Trigonal YInH6 from first principles

YInH6 was built from YRhH6 (R-3m) by replacing Rh by In.

Structure relaxed by r2SCAN in our DFT code. Also run on that structure: RPA@r2SCAN (VASP). Relaxed separately: PBEsol (GPAW).

Computing times, on virtual CPUs of a shared AMD EPYC server
Method | k-points | One run
r2SCAN (our DFT code) | 11×11×11 | 37 s on 1 CPU
r2SCAN (VASP) | 11×11×11 | not given
PBEsol (GPAW) | 11×11×11 | not given
rSCAN (VASP) | 11×11×11 | not given
HSE12s (VASP) | 6×6×6 | not given
HSE06 (our DFT code) | 10×10×10 | 34 s on 6 CPUs
RPA@r2SCAN (VASP) | n/a | not given
One run is the wall time to compute the 8-atom cell from scratch, at fixed geometry with those k-points, plus any analysis of its bands, orbitals and charges, which differs between methods. The RPA's time for a cell covers about twenty starts of its program, on the primitive cell and several k-meshes, which count as one run.

The cell's proportions changed by 27% as it relaxed. A machine-learned potential finds that this structure, once disturbed, distorts and gains at least 196 meV per atom. The RPA's numerical error is about 5 meV per atom in a crystal with a clear gap and 15 in one without, or at times three times that, so it doesn't resolve smaller differences. The density of states is a broadened average over interpolated bands, and can be 20% or more from the value at the Fermi level itself.

The crystal is trigonal (R-3m). Its primitive cell in POSCAR format:
YInH6
1.0
2.1835 1.2606 4.7228
-2.1835 1.2606 4.7228
0 -2.5212 4.7228
H Y In
6 1 1
Direct
0.4071 0.9611 0.4071
0.5929 0.0389 0.5929
0.4071 0.4071 0.9611
0.5929 0.5929 0.0389
0.9611 0.4071 0.4071
0.0389 0.5929 0.5929
0 0 0
0.5 0.5 0.5

At 0 K, the machine-learned potential PET-MAD-S 1.6 finds it unstable, with imaginary vibration at the zone centre (down to 376i cm⁻¹). In r2SCAN it is unstable against its elements.

Property | Method and value
Formation energy (eV/atom) | r2SCAN gives 0.084, PBEsol gives 0.045, RPA@r2SCAN gives 0.172
Volume per atom (Å³) | r2SCAN gives 9.75, PBEsol gives 9.11
Density of states at E_F (states/eV per atom) | r2SCAN gives 0.11, PBEsol gives 0.20

It has no band gap in r2SCAN, and the states at the Fermi level are mainly Y d and H s. It has none in HSE06 either. GAM in the program VASP disagrees on the formation energy, giving 0.364 eV/atom.